Relaxed structures: Co2Ni2PbGe

In Co2Ni2PbGe at 5 GPa, every Pb atom was replaced by Ti, V or Sn. Each began in the structure of Co2Ni2PbGe, and the atoms and the lattice relaxed at 5 GPa within its symmetry.

Co2Ni2TiGe (P3m1), at 5 GPa, relaxed in PBEsol (VASP):
{"group": "P3m1", "cell": {"a": 3.963, "c": 4.918}, "sites": [["Co", "1a", 0, 0, 0.3275], ["Co", "1b", "1/3", "2/3", 0.0485], ["Ge", "1c", "2/3", "1/3", 0.1495], ["Ni", "1b", "1/3", "2/3", 0.5372], ["Ni", "1c", "2/3", "1/3", 0.6218], ["Ti", "1a", 0, 0, 0.8155]]}

Co2Ni2VGe (P3m1), at 5 GPa, relaxed in PBEsol (VASP):
{"group": "P3m1", "cell": {"a": 3.928, "c": 4.849}, "sites": [["Co", "1a", 0, 0, 0.3188], ["Co", "1b", "1/3", "2/3", 0.025], ["Ge", "1c", "2/3", "1/3", 0.1642], ["Ni", "1b", "1/3", "2/3", 0.5288], ["Ni", "1c", "2/3", "1/3", 0.6535], ["V", "1a", 0, 0, 0.8097]]}

Co2Ni2SnGe (P3m1), at 5 GPa, relaxed in PBEsol (VASP):
{"group": "P3m1", "cell": {"a": 4.031, "c": 5.102}, "sites": [["Co", "1a", 0, 0, 0.2851], ["Co", "1b", "1/3", "2/3", 0.0207], ["Ge", "1c", "2/3", "1/3", 0.2189], ["Ni", "1b", "1/3", "2/3", 0.4984], ["Ni", "1c", "2/3", "1/3", 0.6856], ["Sn", "1a", 0, 0, 0.7913]]}
